Relaxed structures: SrPtO3

In SrPtO3, every Pt atom was replaced by Ru, Rh, Ir or Pb. Each began in the structure of SrPtO3, and the atoms and the lattice relaxed within its symmetry.

SrPtO3 (Imma), relaxed in r2SCAN (VASP):
{"group": "Imma", "cell": {"a": 5.516, "b": 7.916, "c": 5.779}, "sites": [["O", "4e", 0, 0.25, 0.9101], ["O", "8g", 0.25, 0.0558, 0.25], ["Pt", "4a", 0, 0, 0], ["Sr", "4e", 0, 0.25, 0.4949]]}

SrPtO3 (Imma), relaxed in PBEsol (Quantum ESPRESSO):
{"group": "Imma", "cell": {"a": 5.468, "b": 7.858, "c": 5.752}, "sites": [["O", "4e", 0, 0.25, 0.9073], ["O", "8g", 0.25, 0.058, 0.25], ["Pt", "4a", 0, 0, 0], ["Sr", "4e", 0, 0.25, 0.4947]]}

SrPtO3 (Imma), relaxed in HSEsol (VASP):
{"group": "Imma", "cell": {"a": 5.441, "b": 7.809, "c": 5.678}, "sites": [["O", "4e", 0, 0.25, 0.9119], ["O", "8g", 0.25, 0.0544, 0.25], ["Pt", "4a", 0, 0, 0], ["Sr", "4e", 0, 0.25, 0.4944]]}

SrRhO3 (Imma), spin-polarized, relaxed in r2SCAN (VASP):
{"group": "Imma", "cell": {"a": 5.505, "b": 7.844, "c": 5.644}, "sites": [["O", "4e", 0, 0.25, 0.9227], ["O", "8g", 0.25, 0.0445, 0.25], ["Rh", "4a", 0, 0, 0], ["Sr", "4e", 0, 0.25, 0.4939]]}

SrRhO3 (Imma), spin-polarized, relaxed in PBEsol (Quantum ESPRESSO):
{"group": "Imma", "cell": {"a": 5.47, "b": 7.793, "c": 5.624}, "sites": [["O", "4e", 0, 0.25, 0.9177], ["O", "8g", 0.25, 0.0478, 0.25], ["Rh", "4a", 0, 0, 0], ["Sr", "4e", 0, 0.25, 0.4928]]}

SrIrO3 (Imma), relaxed in r2SCAN (VASP):
{"group": "Imma", "cell": {"a": 5.528, "b": 7.902, "c": 5.688}, "sites": [["Ir", "4a", 0, 0, 0], ["O", "4e", 0, 0.25, 0.9165], ["O", "8g", 0.25, 0.0496, 0.25], ["Sr", "4e", 0, 0.25, 0.4926]]}

SrIrO3 (Imma), relaxed in PBEsol (Quantum ESPRESSO):
{"group": "Imma", "cell": {"a": 5.479, "b": 7.84, "c": 5.648}, "sites": [["Ir", "4a", 0, 0, 0], ["O", "4e", 0, 0.25, 0.914], ["O", "8g", 0.25, 0.0515, 0.25], ["Sr", "4e", 0, 0.25, 0.492]]}

SrPbO3 (Imma), relaxed in r2SCAN (VASP):
{"group": "Imma", "cell": {"a": 5.934, "b": 8.394, "c": 5.993}, "sites": [["O", "4e", 0, 0.25, 0.8988], ["O", "8g", 0.25, 0.0595, 0.25], ["Pb", "4a", 0, 0, 0], ["Sr", "4e", 0, 0.25, 0.4829]]}

SrPbO3 (Imma), relaxed in PBEsol (Quantum ESPRESSO):
{"group": "Imma", "cell": {"a": 5.909, "b": 8.372, "c": 5.963}, "sites": [["O", "4e", 0, 0.25, 0.8949], ["O", "8g", 0.25, 0.0628, 0.25], ["Pb", "4a", 0, 0, 0], ["Sr", "4e", 0, 0.25, 0.4809]]}

SrPbO3 (Imma), relaxed in HSEsol (VASP):
{"group": "Imma", "cell": {"a": 5.859, "b": 8.27, "c": 5.907}, "sites": [["O", "4e", 0, 0.25, 0.9006], ["O", "8g", 0.25, 0.0578, 0.25], ["Pb", "4a", 0, 0, 0], ["Sr", "4e", 0, 0.25, 0.4832]]}

SrPbO3 (Imma), held on the lattice of SrPtO3, relaxed in r2SCAN (VASP):
{"group": "Imma", "cell": {"a": 5.516, "b": 7.913, "c": 5.781}, "sites": [["O", "4e", 0, 0.25, 0.8931], ["O", "8g", 0.25, 0.0622, 0.25], ["Pb", "4a", 0, 0, 0], ["Sr", "4e", 0, 0.25, 0.4898]]}

SrPbO3 (Imma), held on the lattice of SrPtO3, relaxed in PBEsol (Quantum ESPRESSO):
{"group": "Imma", "cell": {"a": 5.468, "b": 7.858, "c": 5.752}, "sites": [["O", "4e", 0, 0.25, 0.8891], ["O", "8g", 0.25, 0.0653, 0.25], ["Pb", "4a", 0, 0, 0], ["Sr", "4e", 0, 0.25, 0.489]]}
